Relaxed structures: Cu8Sn

Films of Cu8Sn were cut with (100) or (110) faces. Each has the bulk's composition, and bare surfaces. Indices refer to the conventional cell of the ordered crystal (I4/mmm). On the cubic axes of the simpler crystal in which Cu and Sn aren't told apart, (100) is of the type {110} and (110) is of the type {100}. The in-plane lattice was held at the bulk's, and all atoms relaxed.

Cu8Sn (I4/mmm), relaxed in r2SCAN:
{"group": "I4/mmm", "cell": {"a": 7.799, "c": 3.725}, "sites": [["Cu", "8h", 0.1742, 0.1742, 0.5], ["Cu", "8i", 0, 0.3411, 0], ["Sn", "2a", 0, 0, 0]]}

Cu8Sn (I4/mmm), relaxed in PBEsol:
{"group": "I4/mmm", "cell": {"a": 7.768, "c": 3.706}, "sites": [["Cu", "8h", 0.1741, 0.1741, 0.5], ["Cu", "8i", 0, 0.3409, 0], ["Sn", "2a", 0, 0, 0]]}

Cu8Sn (I4/mmm), relaxed in r2SCAN+D3(BJ):
{"group": "I4/mmm", "cell": {"a": 7.736, "c": 3.696}, "sites": [["Cu", "8h", 0.174, 0.174, 0.5], ["Cu", "8i", 0, 0.3409, 0], ["Sn", "2a", 0, 0, 0]]}

The (100) surface of Cu8Sn (I4/mmm), 7.8 Å film, relaxed in r2SCAN:
18
Lattice="7.7992 0 0 0 3.7243 0 0 0 19.5886" pbc="T T F"
Cu 2.356 0 6.669
Cu 5.443 0 6.669
Cu 0 0 6.858
Sn 3.9 1.862 7.5
Cu 1.235 1.862 7.897
Cu 6.564 1.862 7.897
Cu 2.569 0 9.195
Cu 5.23 0 9.195
Cu 0 0 9.3
Cu 3.9 1.862 10.289
Cu 1.33 1.862 10.394
Cu 6.469 1.862 10.394
Cu 2.665 0 11.692
Cu 5.135 0 11.692
Sn 0 0 12.089
Cu 3.9 1.862 12.731
Cu 1.543 1.862 12.919
Cu 6.256 1.862 12.919

The (100) surface of Cu8Sn (I4/mmm), 7.8 Å film, relaxed in PBEsol:
18
Lattice="7.7681 0 0 0 3.7059 0 0 0 19.5886" pbc="T T F"
Cu 2.355 0 6.677
Cu 5.413 0 6.677
Cu 0 0 6.852
Sn 3.884 1.853 7.527
Cu 1.23 1.853 7.9
Cu 6.538 1.853 7.9
Cu 2.559 0 9.199
Cu 5.209 0 9.199
Cu 0 0 9.292
Cu 3.884 1.853 10.297
Cu 1.325 1.853 10.39
Cu 6.443 1.853 10.39
Cu 2.654 0 11.689
Cu 5.114 0 11.689
Sn 0 0 12.062
Cu 3.884 1.853 12.736
Cu 1.529 1.853 12.912
Cu 6.239 1.853 12.912

The (100) surface of Cu8Sn (I4/mmm), 7.8 Å film, relaxed in r2SCAN+D3(BJ):
18
Lattice="7.7371 0 0 0 3.6954 0 0 0 19.5886" pbc="T T F"
Cu 2.345 0 6.654
Cu 5.392 0 6.654
Cu 0 0 6.852
Sn 3.869 1.848 7.515
Cu 1.227 1.848 7.904
Cu 6.51 1.848 7.904
Cu 2.55 0 9.191
Cu 5.187 0 9.191
Cu 0 0 9.295
Cu 3.869 1.848 10.294
Cu 1.318 1.848 10.397
Cu 6.419 1.848 10.397
Cu 2.642 0 11.685
Cu 5.095 0 11.685
Sn 0 0 12.074
Cu 3.869 1.848 12.736
Cu 1.523 1.848 12.935
Cu 6.214 1.848 12.935

The (110) surface of Cu8Sn (I4/mmm), 11.0 Å film, relaxed in r2SCAN:
18
Lattice="3.7243 0 0 -1.8621 5.5149 0 0 0 22.3178" pbc="T T F"
Cu 0 0 6.553
Cu 1.862 1.922 6.616
Cu 0 3.593 6.616
Sn 1.862 0 8.383
Cu 0 1.917 8.435
Cu 1.862 3.598 8.435
Cu 0 0 10.311
Cu 1.862 1.871 10.288
Cu 0 3.644 10.288
Cu 1.862 0 12.006
Cu 0 1.871 12.03
Cu 1.862 3.644 12.03
Sn 0 0 13.935
Cu 1.862 1.917 13.882
Cu 0 3.598 13.882
Cu 0 1.922 15.701
Cu 1.862 3.593 15.701
Cu 1.862 0 15.765

The (110) surface of Cu8Sn (I4/mmm), 11.0 Å film, relaxed in PBEsol:
18
Lattice="3.7059 0 0 -1.853 5.4929 0 0 0 22.3178" pbc="T T F"
Cu 0 0 6.565
Cu 1.853 1.91 6.631
Cu 0 3.583 6.631
Sn 1.853 0 8.395
Cu 0 1.909 8.447
Cu 1.853 3.584 8.447
Cu 0 0 10.314
Cu 1.853 1.863 10.291
Cu 0 3.63 10.291
Cu 1.853 0 12.003
Cu 0 1.863 12.027
Cu 1.853 3.63 12.027
Sn 0 0 13.922
Cu 1.853 1.909 13.871
Cu 0 3.584 13.871
Cu 0 1.91 15.687
Cu 1.853 3.583 15.687
Cu 1.853 0 15.752

The (110) surface of Cu8Sn (I4/mmm), 11.0 Å film, relaxed in r2SCAN+D3(BJ):
18
Lattice="3.6954 0 0 -1.8477 5.4709 0 0 0 22.3178" pbc="T T F"
Cu 0 0 6.552
Cu 1.848 1.904 6.617
Cu 0 3.567 6.617
Sn 1.848 0 8.39
Cu 0 1.902 8.447
Cu 1.848 3.568 8.447
Cu 0 0 10.313
Cu 1.848 1.854 10.292
Cu 0 3.617 10.292
Cu 1.848 0 12.005
Cu 0 1.854 12.026
Cu 1.848 3.617 12.026
Sn 0 0 13.928
Cu 1.848 1.902 13.871
Cu 0 3.568 13.871
Cu 0 1.904 15.701
Cu 1.848 3.567 15.701
Cu 1.848 0 15.766
